Computed properties of Pb4SnS3Te2 (I4mm)

The starting structure is that of Pb4SnS5 (I4/mmm), with 2/5 of the S replaced by Te in one ordered arrangement.

Method
VASP relaxed the cell in LDA, with PBE PAW potentials (S, Sn_d, Te, Pb_d), a 450 eV cutoff, Gaussian smearing of 0.02 eV. That geometry also served for SCAN (VASP). A copy was also relaxed with the machine-learned potential SevenNet-l3i5.

Computing times, on virtual CPUs of a shared server
Method | k-points | One run
LDA (VASP) | 6×6×6 | 3.6 min on 1 CPU
SCAN (VASP) | 6×6×6 | 14 min on 1 CPU
SevenNet-l3i5 | n/a | under 1 s on 1 CPU
One run is the wall time to compute the 10-atom cell from scratch, at fixed geometry with those k-points, plus any analysis of its bands, orbitals and charges, which differs between methods.

A machine-learned potential finds that this structure, once disturbed, distorts and gains at least 14 meV per atom. Spin-orbit coupling is left out of the properties listed below, though the crystal holds Pb and Te. The formation energy's elemental references include the S8 molecule.

Structure
The crystal is tetragonal, I4mm (No. 107), with a = 4.301 Å, c = 30.188 Å. Its sites are S 2a (0, 0, 0.4955), 2a (0, 0, 0.3046), 2a (0, 0, 0.9036); Sn 2a (0, 0, 0.9934); Te 2a (0, 0, 0.1016), 2a (0, 0, 0.7012); Pb 2a (0, 0, 0.5891), 2a (0, 0, 0.2070), 2a (0, 0, 0.8043), 2a (0, 0, 0.3995). Sn has 5 S at 2.71 to 3.04 and 1 Te at 3.27 Å.

Properties
Property | LDA | SevenNet-l3i5 | SCAN
Band gap (eV) | 0.04 | n/a | 0.14
Formation energy (eV/atom) | −0.431 | −0.420 | n/a
Volume per atom (Å³) | 27.92 | 30.27 | n/a

Stability
At 0 K, SevenNet-l3i5 finds it unstable, with imaginary vibration at the zone centre (down to 113i cm⁻¹).